Tetragonal LaYBC2 from first principles

The starting structure is a calculated one from the Open Quantum Materials Database.

Method
Structure relaxed by r2SCAN in our DFT code. Relaxed separately: PBEsol (our DFT code) and the machine-learned potential PET-OMat-S.

Computing times, on virtual CPUs of a shared AMD EPYC server
Method | k-points | One run
r2SCAN (our DFT code) | 10×10×10 | 46 s on 1 CPU
r2SCAN (VASP) | 10×10×10 | not given
PBEsol (our DFT code) | 10×10×10 | 30 s on 1 CPU
r2SCAN+SOC (our DFT code) | 10×10×10 | 91 s on 1 CPU
HSE06 (our DFT code) | 10×10×10 | 50 s on 6 CPUs
HSE12 (our DFT code) | 10×10×10 | 51 s on 6 CPUs
PET-OMat-S | n/a | under 1 s on 1 CPU
One run is the wall time to compute the 5-atom cell from scratch, at fixed geometry with those k-points, plus any analysis of its bands, orbitals and charges, which differs between methods.

The formation energy's elemental references include diamond-cubic C. The density of states is a broadened average over interpolated bands, and can be 20% or more from the value at the Fermi level itself.

Properties
Formation energy (eV/atom): r2SCAN gives −0.516, PBEsol gives −0.356, PET-OMat-S gives −0.383
Volume per atom (Å³): r2SCAN gives 15.94, PBEsol gives 15.40, PET-OMat-S gives 15.93
Bulk modulus (GPa): PET-OMat-S gives 104
Density of states at E_F (states/eV per atom): r2SCAN gives 0.29, PBEsol gives 0.29
Highest phonon at Γ (cm⁻¹): PBEsol gives 1306, PET-OMat-S gives 1267

It has no band gap in r2SCAN, and the states at the Fermi level are mainly Y d and La d. It has none in HSE06 or HSE12 either.

Stability
At 0 K, PBEsol finds almost no stiffness against one strain.

Structure
The crystal is tetragonal (I4mm). Its primitive cell in extended XYZ format, in Å:
5
Lattice="0 -3.7979 0 -3.7979 0 0 1.899 -1.899 -5.5244" pbc="T T T"
B 0 -3.798 -4.016
C 0 -3.798 -5.491
C 0 -3.798 -2.53
Y -1.899 -1.899 -2.305
La -1.899 -1.899 -5.522